Relaxed structures from a DFT study of Bi on Si's site in SiO2 (P3221)

They can include metastable forms and reference structures, such as a clean host or a free molecule. Learned potentials proposed many of the starting structures, and made any amorphous part.

A periodic cell (BiO108Si53, charge +1), relaxed in r2SCAN:
162
Lattice="7.3794 -4.2605 -10.8317 0 8.521 -10.8317 7.3794 4.2605 10.8317" pbc="T T T"
O 8.395 5.751 -17.454
O 5.771 3.607 -16.917
Si 6.273 2.214 -16.282
O 7.769 2.452 -15.685
O 7.692 6.157 -14.95
Si 11.126 6.269 -14.463
Si 8.697 1.964 -14.439
Si 6.189 6.32 -14.363
O 8.115 0.609 -13.802
O 5.698 4.916 -13.756
O 10.584 4.898 -13.82
O 8.739 3.119 -13.313
O 11.172 7.401 -13.314
O 6.219 7.441 -13.204
Si 9.662 4.268 -12.651
Si 7.171 -0.001 -12.637
Si 4.757 4.263 -12.615
O 6.244 1.149 -11.991
O 3.793 5.382 -11.958
O 8.73 5.411 -12.004
O 8.114 -0.61 -11.471
O 10.606 3.644 -11.497
O 5.695 3.658 -11.451
O 3.203 7.884 -11.452
O 8.168 7.925 -11.479
O 13.077 7.866 -11.517
Si 8.697 -1.964 -10.835
Si 6.209 2.267 -10.821
Si 3.747 6.514 -10.809
Si 8.684 6.535 -10.842
O 7.685 2.484 -10.215
O 5.2 6.762 -10.167
O 10.148 6.766 -10.206
O 10.143 1.745 -9.699
O 7.68 6.032 -9.678
O 12.61 6 -9.7
O 7.769 -2.453 -9.589
O 5.219 1.79 -9.638
O 2.754 6.025 -9.603
Si 1.219 6.037 -9.137
Si 6.274 -2.214 -8.991
Si 3.758 2.022 -8.997
Si 8.692 2.006 -9.047
Si 6.231 6.268 -9.022
Si 11.159 6.267 -9.048
O 3.399 9.044 -8.723
O 8.172 0.638 -8.366
O 5.696 4.896 -8.364
O 10.644 4.886 -8.403
O 8.19 9.142 -8.394
O 13.152 9.175 -8.355
O 8.757 3.137 -7.896
O 6.311 7.388 -7.86
O 11.263 7.396 -7.897
O 6.302 -1.085 -7.827
O 3.801 3.16 -7.844
O 1.013 7.035 -7.821
Si 7.184 0.112 -7.203
Si 4.734 4.308 -7.21
Si 9.705 4.265 -7.246
Bi 2.191 8.521 -7.221
Si 7.264 8.522 -7.221
Si 12.198 8.521 -7.221
O 11.181 1.102 -6.599
O 6.231 1.281 -6.636
O 13.681 5.347 -6.615
O 8.781 5.415 -6.599
O 3.794 5.502 -6.61
O 6.312 9.656 -6.581
O 11.263 9.647 -6.545
O 0.79 3.622 -6.076
O 10.636 3.625 -6.093
O 3.263 -0.625 -6.039
O 5.623 3.73 -5.988
O 8.189 7.9 -6.047
O 8.071 -0.39 -5.924
O 3.397 7.998 -5.717
Si 3.779 -2.006 -5.393
Si 11.137 2.239 -5.444
Si 1.312 2.254 -5.395
Si 6.189 2.332 -5.401
Si 8.75 6.521 -5.424
Si 8.598 -1.775 -5.304
Si 3.833 6.452 -5.306
O 10.132 -1.764 -4.837
O 7.658 2.546 -4.771
O 12.598 2.471 -4.803
O 5.324 6.646 -4.771
O 10.225 6.754 -4.812
O 5.231 -1.739 -4.741
O 2.763 2.516 -4.742
O 10.121 1.755 -4.285
O 5.2 10.28 -4.274
O 5.218 1.76 -4.243
O 2.81 5.935 -4.178
O 7.793 5.987 -4.231
O 12.675 6.011 -4.248
O 10.147 10.275 -4.236
Si 3.765 1.994 -3.583
Si 8.673 2.016 -3.626
Si 13.588 1.993 -3.62
Si 6.331 6.175 -3.594
Si 11.2 6.248 -3.623
Si 8.684 10.507 -3.599
O 8.148 0.621 -2.997
O 13.075 0.601 -2.991
O 5.766 4.798 -2.986
O 10.66 4.873 -2.976
O 8.169 9.117 -2.961
O 3.228 0.615 -2.945
O 13.623 3.111 -2.45
O 11.241 7.37 -2.459
O 3.859 3.098 -2.404
O 8.783 3.115 -2.445
O 6.337 7.297 -2.44
O 8.731 11.631 -2.438
Si 2.283 -0.007 -1.791
Si 7.229 0.041 -1.797
Si 12.136 -0.002 -1.826
Si 4.801 4.26 -1.805
Si 9.725 4.261 -1.804
Si 7.227 8.481 -1.813
O 6.34 1.227 -1.172
O 11.242 1.153 -1.152
O 3.858 5.422 -1.206
O 8.783 5.406 -1.164
O 6.218 9.602 -1.238
O 1.36 1.142 -1.131
O 10.658 3.648 -0.632
O 5.765 3.724 -0.622
O 8.144 7.899 -0.613
Si 6.189 10.723 -0.078
Si 6.332 2.347 -0.016
Si 11.201 2.273 0.014
Si 3.765 6.526 -0.027
Si 8.673 6.505 0.017
O 7.692 10.885 0.507
O 7.794 2.534 0.62
O 12.676 2.509 0.638
O 2.809 2.585 0.569
O 5.218 6.759 0.632
O 10.121 6.766 0.675
O 10.226 1.768 1.204
O 5.325 1.873 1.159
O 7.658 5.975 1.163
Si 3.834 2.068 1.696
Si 8.751 2 1.815
Si 6.189 6.19 1.792
O 8.073 8.912 2.314
O 5.626 4.791 2.38
O 10.637 4.897 2.483
O 3.796 3.019 3
O 8.78 3.108 2.989
O 6.229 7.243 3.025
Si 4.734 4.214 3.6
Si 9.705 4.257 3.636
Si 7.184 8.41 3.592
O 8.758 5.385 4.287
O 5.695 3.626 4.757
Si 6.231 2.254 5.414
O 7.68 2.49 6.07
O 7.684 6.037 6.605

A periodic cell (BiO108Si53, charge -1), relaxed in r2SCAN:
162
Lattice="7.3794 -4.2605 -10.8317 0 8.521 -10.8317 7.3794 4.2605 10.8317" pbc="T T T"
Bi 8.957 4.256 -18.059
O 5.723 3.537 -16.976
Si 6.246 2.124 -16.383
O 7.671 2.407 -15.686
O 7.774 6.136 -15.197
Si 8.695 1.965 -14.504
Si 6.329 6.261 -14.506
Si 11.157 6.401 -14.347
O 5.929 4.811 -13.91
O 8.134 0.627 -13.797
O 10.584 4.992 -13.814
O 8.76 3.145 -13.393
O 6.331 7.353 -13.312
O 11.391 7.338 -13.046
Si 4.941 4.244 -12.763
Si 9.665 4.285 -12.697
Si 7.198 0 -12.643
O 4.01 5.441 -12.239
O 6.255 1.134 -11.988
O 8.698 5.381 -12.009
O 8.127 -0.631 -11.487
O 10.595 3.638 -11.538
O 5.788 3.664 -11.514
O 3.203 7.787 -11.469
O 8.155 7.903 -11.487
O 13.312 7.967 -11.377
Si 11.131 2.279 -10.856
Si 3.776 6.377 -10.937
Si 8.665 6.511 -10.855
Si 8.691 -1.967 -10.781
Si 6.226 2.268 -10.834
O 7.691 2.444 -10.197
O 5.174 6.653 -10.179
O 10.137 6.742 -10.24
O 2.754 5.575 -9.984
O 5.198 1.84 -9.67
O 10.148 1.787 -9.671
O 7.681 6.027 -9.674
O 12.615 6.057 -9.681
O 7.672 -2.409 -9.595
Si 1.395 5.763 -9.122
Si 11.146 6.281 -9.071
Si 8.695 2.003 -9.014
Si 3.759 2.058 -8.978
Si 6.218 6.235 -9.023
Si 6.245 -2.126 -8.901
O 3.102 8.992 -8.626
O 10.635 4.912 -8.396
O 8.168 9.145 -8.379
O 8.2 0.648 -8.294
O 5.781 4.84 -8.343
O 13.104 9.244 -8.306
O 8.743 3.169 -7.898
O 6.289 7.386 -7.891
O 11.197 7.435 -7.941
O 3.819 3.198 -7.83
O 6.351 -1.063 -7.686
O 1.655 6.396 -7.715
Si 4.766 4.344 -7.178
Si 9.708 4.272 -7.237
Si 7.216 8.521 -7.229
Si 12.142 8.52 -7.226
Si 7.219 0.172 -7.094
O 13.732 5.322 -6.766
O 9.034 -2.141 -6.734
O 6.21 1.374 -6.684
O 11.196 1.063 -6.622
O 8.781 5.395 -6.553
O 3.929 5.581 -6.626
O 6.29 9.656 -6.565
O 11.196 9.603 -6.509
O 0.82 3.61 -6.154
O 3.252 -0.654 -6.056
O 10.668 3.602 -6.127
O 8.167 7.898 -6.078
O 5.604 3.752 -5.926
O 3.103 8.052 -5.831
O 7.997 -0.109 -5.692
Si 11.137 2.202 -5.474
Si 3.767 -2.022 -5.382
Si 1.316 2.255 -5.437
Si 6.17 2.347 -5.386
Si 8.68 6.528 -5.406
Si 3.718 6.641 -5.418
Si 8.773 -1.507 -5.328
O 5.236 -1.799 -4.772
O 12.578 2.418 -4.786
O 2.77 2.469 -4.783
O 10.143 6.766 -4.768
O 7.626 2.583 -4.735
O 5.187 6.835 -4.738
O 10.134 -1.319 -4.468
O 12.588 5.852 -4.431
O 10.098 1.774 -4.317
O 2.768 5.925 -4.285
O 7.659 6.054 -4.251
O 5.175 10.385 -4.274
O 5.209 1.719 -4.243
O 10.138 10.3 -4.211
Si 11.199 6.199 -3.685
Si 3.753 1.981 -3.595
Si 8.663 2.02 -3.631
Si 13.604 1.993 -3.619
Si 6.19 6.29 -3.612
Si 8.665 10.53 -3.598
O 8.169 0.643 -2.958
O 5.699 4.898 -2.961
O 10.652 4.855 -2.992
O 8.157 9.137 -2.968
O 3.215 0.623 -2.913
O 13.166 0.599 -2.938
O 11.416 7.329 -2.556
O 3.819 3.125 -2.46
O 13.63 3.133 -2.47
O 8.789 3.111 -2.443
O 6.267 7.395 -2.429
O 8.698 11.659 -2.444
Si 2.284 -0.026 -1.754
Si 7.224 0.001 -1.822
Si 4.762 4.259 -1.811
Si 9.72 4.26 -1.813
Si 7.226 8.521 -1.799
Si 12.322 0.014 -1.689
O 6.265 1.127 -1.192
O 3.825 5.398 -1.159
O 8.793 5.408 -1.176
O 1.377 1.113 -1.058
O 11.414 1.186 -1.061
O 6.332 9.686 -1.139
O 5.694 3.624 -0.657
O 8.171 7.875 -0.665
O 10.658 3.663 -0.64
Si 6.189 2.231 -0.009
Si 8.664 6.499 0.011
Si 11.2 2.32 0.063
Si 6.33 10.779 0.054
O 7.658 2.468 0.628
O 5.208 6.801 0.624
O 2.766 2.598 0.661
O 10.098 6.747 0.699
O 7.774 10.9 0.747
O 12.589 2.668 0.809
O 5.187 1.688 1.118
O 10.142 1.76 1.147
O 7.625 5.936 1.113
Si 3.716 1.882 1.794
Si 8.679 1.996 1.784
Si 6.171 6.172 1.767
O 7.999 8.624 2.073
O 5.602 4.767 2.308
O 10.668 4.92 2.508
O 8.775 3.129 2.932
O 3.922 2.94 3.004
O 6.211 7.144 3.066
Si 7.221 8.347 3.476
Si 4.761 4.175 3.559
Si 9.707 4.249 3.617
O 8.743 5.353 4.277
O 5.776 3.677 4.723
Si 6.218 2.283 5.401
O 7.681 2.493 6.052
O 7.692 6.075 6.579

A periodic cell (BiO108Si53, charge -3), relaxed in r2SCAN:
162
Lattice="7.3794 -4.2605 -10.8317 0 8.521 -10.8317 7.3794 4.2605 10.8317" pbc="T T T"
Bi 8.868 4.602 -17.9
O 5.768 3.549 -17.059
Si 6.252 2.165 -16.388
O 7.653 2.479 -15.658
O 7.778 6.108 -15.051
Si 8.678 1.976 -14.513
Si 6.302 6.28 -14.475
Si 11.204 6.285 -14.36
O 8.083 0.625 -13.861
O 5.784 4.871 -13.862
O 10.635 4.878 -13.804
O 8.746 3.107 -13.349
O 6.257 7.377 -13.276
O 11.445 7.213 -13.06
Si 7.191 0.007 -12.664
Si 4.881 4.24 -12.685
Si 9.673 4.244 -12.683
O 3.902 5.35 -12.054
O 6.252 1.138 -12.002
O 8.733 5.382 -12.027
O 8.188 -0.584 -11.558
O 10.572 3.61 -11.494
O 5.841 3.658 -11.522
O 3.173 7.782 -11.468
O 8.107 7.873 -11.453
O 13.24 7.964 -11.362
Si 8.683 -1.955 -10.855
Si 6.23 2.247 -10.821
Si 11.105 2.243 -10.825
Si 3.706 6.398 -10.83
Si 8.641 6.48 -10.846
O 10.086 6.727 -10.185
O 7.672 2.368 -10.127
O 5.143 6.684 -10.146
O 7.654 -2.461 -9.765
O 2.704 5.744 -9.764
O 5.129 1.886 -9.721
O 7.629 5.949 -9.707
O 12.56 6.015 -9.683
O 10.143 1.753 -9.638
Si 3.712 2.028 -9.004
Si 6.185 6.185 -9.021
Si 11.11 6.25 -9.03
Si 6.289 -2.045 -8.885
Si 8.679 1.874 -8.947
Si 1.303 5.903 -8.936
O 3.025 9.134 -8.562
O 5.951 -0.491 -8.417
O 5.72 4.793 -8.364
O 10.585 4.871 -8.375
O 8.162 9.089 -8.424
O 12.911 9.3 -8.425
O 8.309 0.494 -8.274
O 6.316 7.316 -7.875
O 11.171 7.378 -7.882
O 3.775 3.12 -7.815
O 8.736 3.077 -7.85
O 1.404 6.477 -7.492
O 7.269 -1.968 -7.395
Si 12.135 8.535 -7.275
Si 7.198 -0.247 -7.244
Si 4.761 4.237 -7.174
Si 9.67 4.213 -7.212
Si 7.237 8.474 -7.249
O 13.677 5.249 -6.664
O 6.315 1.038 -6.558
O 11.229 1.107 -6.613
O 3.915 5.443 -6.57
O 6.32 9.621 -6.595
O 8.744 5.346 -6.525
O 11.173 9.537 -6.446
O 0.837 3.561 -6.154
O 3.27 -0.686 -6.101
O 10.642 3.601 -6.072
O 8.191 7.869 -6.092
O 5.681 3.552 -6.04
O 3.166 8.027 -5.892
O 8.223 -0.357 -5.848
Si 3.692 6.613 -5.457
Si 3.785 -2.035 -5.386
Si 8.848 -1.789 -5.372
Si 1.319 2.209 -5.425
Si 6.246 2.152 -5.439
Si 11.145 2.204 -5.437
Si 8.672 6.498 -5.394
O 5.249 -1.771 -4.781
O 2.78 2.418 -4.778
O 12.599 2.424 -4.777
O 5.181 6.774 -4.775
O 7.67 2.505 -4.748
O 10.124 6.741 -4.741
O 10.202 -1.433 -4.479
O 12.589 5.955 -4.4
O 10.144 1.733 -4.266
O 2.752 5.932 -4.282
O 5.24 10.267 -4.265
O 5.247 1.69 -4.231
O 7.649 6.069 -4.224
O 10.15 10.33 -4.194
Si 3.792 1.941 -3.607
Si 8.684 1.966 -3.625
Si 13.602 1.974 -3.598
Si 11.193 6.214 -3.648
Si 6.165 6.298 -3.616
Si 8.664 10.54 -3.613
O 10.671 4.845 -2.978
O 8.137 9.15 -2.986
O 3.274 0.562 -2.942
O 8.164 0.618 -2.917
O 13.13 0.586 -2.926
O 5.69 4.912 -2.938
O 3.846 3.093 -2.47
O 8.788 3.098 -2.467
O 13.626 3.123 -2.467
O 11.352 7.323 -2.484
O 6.222 7.436 -2.458
O 8.686 11.669 -2.461
Si 2.298 -0.025 -1.787
Si 7.196 -0.009 -1.796
Si 4.752 4.248 -1.807
Si 9.738 4.216 -1.81
Si 7.205 8.536 -1.81
Si 12.257 -0.027 -1.703
O 11.2 1.066 -1.174
O 1.424 1.172 -1.187
O 8.806 5.36 -1.16
O 6.251 1.126 -1.15
O 3.804 5.375 -1.15
O 6.363 9.708 -1.106
O 5.699 3.632 -0.651
O 10.661 3.582 -0.658
O 8.146 7.836 -0.711
Si 6.184 2.246 0.017
Si 11.223 2.204 -0.002
Si 8.647 6.483 -0.006
Si 6.296 10.803 0.096
O 12.688 2.366 0.531
O 7.662 2.463 0.635
O 2.785 2.623 0.556
O 5.19 6.765 0.644
O 10.059 6.785 0.688
O 7.712 10.963 0.827
O 10.149 1.737 1.135
O 7.609 5.925 1.103
O 5.177 1.76 1.171
Si 3.665 1.963 1.762
Si 8.694 1.955 1.77
Si 6.167 6.158 1.786
O 7.965 8.683 2.105
O 5.616 4.742 2.33
O 10.543 4.9 2.433
O 3.769 3.042 2.981
O 8.754 3.056 2.953
O 6.226 7.133 3.077
Si 7.22 8.352 3.51
Si 4.723 4.183 3.563
Si 9.687 4.202 3.599
O 8.727 5.287 4.307
O 5.708 3.601 4.712
Si 6.221 2.229 5.384
O 7.689 2.49 6.017
O 7.69 6.039 6.595

A periodic cell (BiO108Si53, charge -2, atomic moments summing to 0.7 μB), relaxed in r2SCAN:
162
Lattice="7.3794 -4.2605 -10.8317 0 8.521 -10.8317 7.3794 4.2605 10.8317" pbc="T T T"
O 7.83 5.417 -16.955
O 5.685 3.57 -16.919
Si 6.281 2.221 -16.295
O 7.76 2.419 -15.686
Si 11.03 6.275 -14.583
O 7.689 6.487 -14.615
Si 8.763 1.982 -14.492
Si 6.134 6.452 -14.234
O 8.188 0.628 -13.81
O 10.606 4.969 -13.745
O 5.666 5.028 -13.647
O 8.753 3.134 -13.351
O 6.008 7.605 -13.102
Si 9.664 4.269 -12.66
Si 7.256 0.008 -12.647
Si 4.73 4.29 -12.56
O 6.293 1.124 -11.982
O 8.695 5.349 -11.958
O 3.724 5.318 -11.848
O 13.05 7.706 -11.741
O 3.268 7.856 -11.579
O 8.217 -0.606 -11.504
O 5.705 3.63 -11.455
O 10.598 3.623 -11.505
O 8.14 7.891 -11.519
Si 8.66 6.517 -10.852
Si 6.234 2.252 -10.825
Si 3.688 6.54 -10.759
O 7.712 2.458 -10.223
O 5.184 6.701 -10.175
O 10.134 6.758 -10.236
O 12.619 6.017 -9.797
O 10.178 1.706 -9.75
O 7.671 6.044 -9.672
O 7.788 -2.366 -9.602
O 5.234 1.804 -9.639
O 2.633 6.163 -9.607
Si 1.028 6.226 -9.289
Si 8.742 1.99 -9.07
Si 11.196 6.296 -9.103
Si 6.301 -2.164 -9.013
Si 3.782 2.069 -8.987
Si 6.215 6.283 -9.016
O 3.686 8.927 -8.867
O 0.438 7.454 -8.509
O 10.742 4.9 -8.427
O 8.229 9.192 -8.408
O 13.063 9.283 -8.382
O 8.239 0.656 -8.33
O 5.734 4.913 -8.321
O 8.824 3.175 -7.977
O 11.276 7.441 -7.971
O 6.277 -0.994 -7.898
O 6.356 7.422 -7.891
O 3.815 3.215 -7.848
Si 9.761 4.291 -7.304
Bi 2.046 8.547 -7.294
Si 7.227 0.099 -7.191
Si 4.718 4.385 -7.176
Si 12.209 8.55 -7.24
Si 7.282 8.558 -7.244
O 6.283 1.307 -6.663
O 8.855 5.479 -6.707
O 11.186 1.118 -6.616
O 13.66 5.338 -6.603
O 3.813 5.578 -6.601
O 6.35 9.696 -6.605
O 11.255 9.643 -6.514
O 10.614 3.635 -6.102
O 0.85 3.679 -6.144
O 8.215 7.924 -6.07
O 3.286 -0.619 -6.021
O 5.609 3.734 -5.986
O 8.052 -0.462 -5.93
O 3.518 8.173 -5.591
Si 11.12 2.243 -5.461
Si 8.788 6.533 -5.485
Si 3.777 -2.011 -5.366
Si 1.342 2.331 -5.424
Si 6.191 2.343 -5.427
Si 8.398 -1.925 -5.259
Si 3.857 6.66 -5.35
O 9.996 -1.858 -4.919
O 5.409 6.583 -4.861
O 12.567 2.526 -4.803
O 7.652 2.575 -4.781
O 10.251 6.772 -4.839
O 5.2 -1.719 -4.673
O 2.772 2.598 -4.725
O 5.211 1.746 -4.283
O 10.1 1.756 -4.301
O 7.86 5.896 -4.326
O 5.155 10.36 -4.318
O 2.872 5.977 -4.209
O 12.688 6.015 -4.241
O 10.103 10.275 -4.238
Si 13.593 2.046 -3.652
Si 6.378 6.076 -3.712
Si 3.777 2.021 -3.592
Si 8.653 2.025 -3.636
Si 11.22 6.278 -3.636
Si 8.637 10.533 -3.608
O 5.812 4.699 -3.097
O 3.185 0.65 -3.004
O 8.072 0.684 -2.964
O 13.073 0.653 -3.044
O 10.669 4.906 -2.987
O 8.099 9.157 -2.959
O 11.069 -1.013 -2.676
O 8.802 3.14 -2.473
O 13.675 3.145 -2.471
O 6.44 7.135 -2.505
O 11.25 7.406 -2.479
O 8.699 11.691 -2.49
O 3.932 3.073 -2.37
Si 12.102 -0.025 -1.946
Si 7.178 8.403 -1.861
Si 2.288 0.008 -1.818
Si 7.165 0.093 -1.758
Si 4.889 4.264 -1.846
Si 9.752 4.264 -1.821
O 5.979 9.369 -1.357
O 3.957 5.444 -1.26
O 1.389 1.141 -1.106
O 11.273 1.107 -1.144
O 6.375 1.308 -1.072
O 8.821 5.385 -1.141
O 10.703 3.618 -0.686
O 5.914 3.83 -0.681
O 8.126 7.857 -0.667
Si 6.139 10.566 -0.274
Si 3.805 6.52 -0.062
Si 1.41 2.307 0.025
Si 11.258 2.261 -0.012
Si 6.415 2.476 0.029
Si 8.686 6.51 0.011
O 7.707 10.518 0.06
O 12.732 2.539 0.569
O 2.899 2.566 0.573
O 7.925 2.62 0.588
O 5.24 6.805 0.621
O 10.134 6.774 0.675
O 10.299 1.799 1.214
O 5.461 2.138 1.249
O 7.676 5.983 1.161
Si 3.914 1.939 1.722
Si 8.816 2.043 1.809
Si 6.207 6.236 1.789
O 8.077 9.056 2.284
O 5.616 4.86 2.371
O 10.685 4.936 2.504
O 3.81 3.017 2.973
O 8.835 3.142 2.993
O 6.29 7.297 3.002
Si 7.235 8.502 3.533
Si 4.716 4.208 3.552
Si 9.753 4.288 3.651
O 8.817 5.424 4.296
O 5.719 3.678 4.71
Si 6.199 2.29 5.378
O 7.648 2.517 6.054
O 7.677 6.108 6.541

A periodic cell (BiO48Si23, charge -1), relaxed in r2SCAN:
72
Lattice="-4.9196 -8.521 0 -9.8392 0 0 0 0 -10.8317" pbc="T T T"
Si -13.31 -6.217 -10.816
Si -6.091 -1.949 -10.737
O -11.776 -5.993 -10.35
O -6.808 -5.946 -10.259
O -9.461 -1.907 -10.265
O -4.585 -1.734 -10.203
O -9.218 -6.592 -9.675
O -2.125 -2.529 -9.715
O -7.063 -2.493 -9.562
O -4.378 -6.579 -9.503
Si -10.761 -6.663 -9.233
Si -3.555 -2.182 -9.051
O -11.138 -8.173 -8.974
Si -5.904 -6.363 -8.97
Si -8.587 -2.453 -9.002
O -9.146 -3.911 -8.551
O -6.411 -7.762 -8.347
O -4.061 -3.505 -8.287
O -3.417 -0.977 -8.003
O -10.897 -5.705 -7.885
O -5.97 -5.192 -7.858
O -8.777 -1.531 -7.72
Bi -12.712 -8.212 -7.34
Si -10.022 -4.464 -7.301
Si -7.361 -8.475 -7.246
Si -5.077 -4.039 -7.146
O -10.966 -3.326 -6.633
O -6.041 -2.856 -6.626
O -8.271 -7.383 -6.507
O -4.412 -7.089 -6.22
O -9.03 -4.94 -6.111
O -1.613 -0.772 -6.141
O -4.221 -4.541 -5.861
O -6.614 -0.406 -5.726
Si -10.977 -2.164 -5.496
Si -8.509 -6.273 -5.375
Si -6.077 -1.848 -5.343
Si -3.848 -6 -5.227
O -12.088 -6.019 -4.858
O -9.524 -1.901 -4.849
O -4.574 -1.733 -4.749
O -7.129 -5.942 -4.602
O -9.614 -6.802 -4.322
O -2.151 -2.611 -4.3
O -7.023 -2.522 -4.196
O -4.572 -6.28 -3.808
Si -11.08 -6.536 -3.695
Si -8.519 -2.288 -3.649
Si -3.583 -2.293 -3.616
Si -6.121 -6.374 -3.416
O -11.624 -7.862 -2.964
O -9.039 -3.676 -3.027
O -6.477 -7.875 -2.949
O -4.209 -3.599 -2.903
O -10.921 -5.421 -2.524
O -3.415 -1.152 -2.476
O -8.55 -1.135 -2.502
O -6.208 -5.312 -2.202
Si -9.955 -4.314 -1.869
Si -7.605 -0.017 -1.81
Si -2.487 -0.025 -1.812
Si -5.104 -4.227 -1.707
O -8.295 -7.376 -1.155
O -10.914 -3.2 -1.203
O -13.432 -7.43 -1.053
O -6.013 -3.113 -1.019
O -8.924 -4.882 -0.763
O -4.061 -4.875 -0.651
O -6.633 -0.666 -0.707
O -1.557 -0.669 -0.666
Si -8.279 -6.18 -0.065
Si -10.935 -2.081 -0.042

A periodic cell (BiO108Si53, charge -1), relaxed in r2SCAN:
162
Lattice="7.3794 -4.2605 -10.8317 0 8.521 -10.8317 7.3794 4.2605 10.8317" pbc="T T T"
O 7.909 5.582 -16.952
O 5.749 3.546 -16.923
Si 6.303 2.175 -16.298
O 7.753 2.403 -15.637
O 7.723 6.506 -14.56
Si 11.08 6.286 -14.515
Si 8.75 1.959 -14.447
Si 6.161 6.455 -14.194
O 8.19 0.602 -13.77
O 10.616 4.927 -13.787
O 5.722 5.002 -13.665
O 11.177 7.434 -13.363
O 8.775 3.112 -13.307
O 6.027 7.59 -13.045
Si 7.243 -0.016 -12.62
Si 4.79 4.257 -12.581
Si 9.691 4.266 -12.649
O 6.295 1.114 -11.966
O 8.751 5.378 -11.96
O 3.779 5.305 -11.901
O 8.19 -0.631 -11.465
O 10.644 3.649 -11.494
O 3.245 7.808 -11.482
O 13.111 7.825 -11.545
O 8.16 7.907 -11.477
O 5.75 3.629 -11.446
Si 6.257 2.243 -10.811
Si 3.748 6.465 -10.76
Si 8.7 6.529 -10.834
O 7.731 2.449 -10.199
O 5.234 6.67 -10.172
O 10.17 6.78 -10.211
O 10.197 1.758 -9.692
O 7.722 6.027 -9.652
O 12.637 6.032 -9.682
O 5.255 1.789 -9.63
O 2.756 5.963 -9.588
O 7.871 -2.385 -9.533
Si 6.36 -2.17 -8.964
Si 3.805 2.044 -8.976
Si 8.75 2.009 -9.028
Si 1.235 6.053 -9.041
Si 6.262 6.261 -9.003
Si 11.189 6.32 -9.042
O 3.7 8.993 -8.867
O 10.696 4.948 -8.355
O 8.224 9.203 -8.445
O 8.256 0.662 -8.298
O 5.777 4.897 -8.294
O 13.216 9.219 -8.344
O 8.801 3.186 -7.926
O 6.377 7.418 -7.887
O 11.278 7.494 -7.936
O 6.337 -1.014 -7.836
O 3.855 3.18 -7.831
O 1.066 6.969 -7.752
Bi 2.027 8.801 -7.359
Si 7.309 8.567 -7.263
Si 4.758 4.345 -7.167
Si 9.741 4.292 -7.234
Si 12.262 8.556 -7.215
Si 7.248 0.13 -7.146
O 11.192 1.093 -6.609
O 6.284 1.329 -6.642
O 13.697 5.303 -6.622
O 8.809 5.434 -6.588
O 3.815 5.519 -6.604
O 6.374 9.691 -6.597
O 11.355 9.689 -6.509
O 0.856 3.642 -6.088
O 10.642 3.611 -6.08
O 8.271 7.952 -6.108
O 3.329 -0.598 -6.005
O 8.085 -0.354 -5.851
O 5.626 3.741 -5.939
O 3.208 8.022 -5.799
Si 11.137 2.213 -5.444
Si 1.359 2.29 -5.374
Si 6.21 2.346 -5.385
Si 3.764 6.6 -5.381
Si 8.768 6.568 -5.441
Si 3.831 -1.981 -5.349
Si 8.443 -1.801 -5.169
O 10.046 -1.779 -4.839
O 12.586 2.456 -4.777
O 5.288 6.763 -4.834
O 10.232 6.773 -4.795
O 2.789 2.553 -4.679
O 7.668 2.584 -4.734
O 5.244 -1.687 -4.636
O 10.113 1.727 -4.29
O 12.676 5.959 -4.283
O 7.764 6.074 -4.277
O 5.163 10.316 -4.326
O 5.237 1.732 -4.246
O 2.853 5.945 -4.189
O 10.139 10.292 -4.247
Si 6.277 6.254 -3.681
Si 8.678 2.009 -3.606
Si 13.61 2.002 -3.615
Si 11.23 6.243 -3.635
Si 8.68 10.531 -3.598
Si 3.808 2.004 -3.546
O 5.739 4.856 -3.091
O 13.12 0.607 -2.979
O 8.096 0.656 -2.953
O 10.678 4.876 -2.978
O 8.171 9.138 -2.961
O 3.243 0.635 -2.917
O 6.328 7.315 -2.464
O 11.317 7.362 -2.474
O 3.972 3.087 -2.355
O 8.841 3.102 -2.424
O 13.67 3.118 -2.445
O 8.739 11.66 -2.446
Si 2.318 -0.02 -1.759
Si 12.168 -0.024 -1.837
Si 9.783 4.245 -1.789
Si 4.888 4.309 -1.835
Si 7.241 8.47 -1.818
Si 7.191 0.09 -1.732
O 3.929 5.433 -1.19
O 6.245 9.569 -1.192
O 1.412 1.119 -1.059
O 11.301 1.132 -1.119
O 6.412 1.333 -1.086
O 8.848 5.376 -1.125
O 5.968 3.868 -0.713
O 8.185 7.859 -0.657
O 10.754 3.641 -0.642
Si 6.248 10.712 -0.053
Si 1.442 2.307 0.039
Si 11.297 2.275 0.024
Si 6.483 2.518 -0.003
Si 3.818 6.543 -0.02
Si 8.71 6.499 0.029
O 2.942 2.604 0.549
O 7.736 10.876 0.533
O 12.779 2.514 0.627
O 7.984 2.655 0.576
O 5.261 6.812 0.652
O 10.154 6.762 0.7
O 10.34 1.81 1.25
O 5.525 2.173 1.221
O 7.685 5.969 1.165
Si 3.987 1.991 1.669
Si 8.844 2.057 1.812
Si 6.218 6.2 1.806
O 8.073 8.847 2.253
O 5.613 4.813 2.354
O 10.696 4.916 2.51
O 3.821 2.991 2.978
O 8.854 3.128 3.024
O 6.278 7.201 3.074
Si 4.729 4.193 3.564
Si 7.237 8.404 3.571
Si 9.774 4.281 3.671
O 8.829 5.404 4.323
O 5.731 3.659 4.72
Si 6.225 2.28 5.393
O 7.66 2.516 6.089
O 7.7 6.064 6.593
